Relaxed structures: GaP

Biaxial strain was applied to GaP in the (0001) plane. Positive strain is tensile. The atoms and the rest of the lattice relaxed, so that the only stress is the imposed one.

GaP (P63mc), relaxed in PBE+D4 (VASP):
{"group": "P6_3mc", "cell": {"a": 3.827, "c": 6.315}, "sites": [["Ga", "2b", "1/3", "2/3", 0.0007], ["P", "2b", "1/3", "2/3", 0.3743]]}

GaP (P63mc), -0.5% biaxial strain in the (0001) plane, relaxed in PBE (ABINIT):
{"group": "P6_3mc", "cell": {"a": 3.864, "c": 6.409}, "sites": [["Ga", "2b", "1/3", "2/3", 0.0009], ["P", "2b", "1/3", "2/3", 0.3741]]}

GaP (P63mc), -0.5% biaxial strain in the (0001) plane, relaxed in PBE+D4 (VASP):
{"group": "P6_3mc", "cell": {"a": 3.808, "c": 6.327}, "sites": [["Ga", "2b", "1/3", "2/3", 0.0012], ["P", "2b", "1/3", "2/3", 0.3738]]}

GaP (P63mc), -1% biaxial strain in the (0001) plane, relaxed in PBE (ABINIT):
{"group": "P6_3mc", "cell": {"a": 3.844, "c": 6.421}, "sites": [["Ga", "2b", "1/3", "2/3", 0.0014], ["P", "2b", "1/3", "2/3", 0.3736]]}

GaP (P63mc), -1% biaxial strain in the (0001) plane, relaxed in PBE+D4 (VASP):
{"group": "P6_3mc", "cell": {"a": 3.788, "c": 6.339}, "sites": [["Ga", "2b", "1/3", "2/3", 0.0018], ["P", "2b", "1/3", "2/3", 0.3732]]}

GaP (P63mc), -1.5% biaxial strain in the (0001) plane, relaxed in PBE (ABINIT):
{"group": "P6_3mc", "cell": {"a": 3.825, "c": 6.433}, "sites": [["Ga", "2b", "1/3", "2/3", 0.0019], ["P", "2b", "1/3", "2/3", 0.3731]]}

GaP (P63mc), -1.5% biaxial strain in the (0001) plane, relaxed in PBE+D4 (VASP):
{"group": "P6_3mc", "cell": {"a": 3.769, "c": 6.351}, "sites": [["Ga", "2b", "1/3", "2/3", 0.0023], ["P", "2b", "1/3", "2/3", 0.3727]]}

GaP (P63mc), -1.5% biaxial strain in the (0001) plane, other dimensions held, relaxed in PBE (ABINIT):
{"group": "P6_3mc", "cell": {"a": 3.825, "c": 6.398}, "sites": [["Ga", "2b", "1/3", "2/3", 0.0016], ["P", "2b", "1/3", "2/3", 0.3734]]}

GaP (P63mc), -1.5% biaxial strain in the (0001) plane, other dimensions held, relaxed in PBE+D4 (VASP):
{"group": "P6_3mc", "cell": {"a": 3.769, "c": 6.315}, "sites": [["Ga", "2b", "1/3", "2/3", 0.002], ["P", "2b", "1/3", "2/3", 0.373]]}
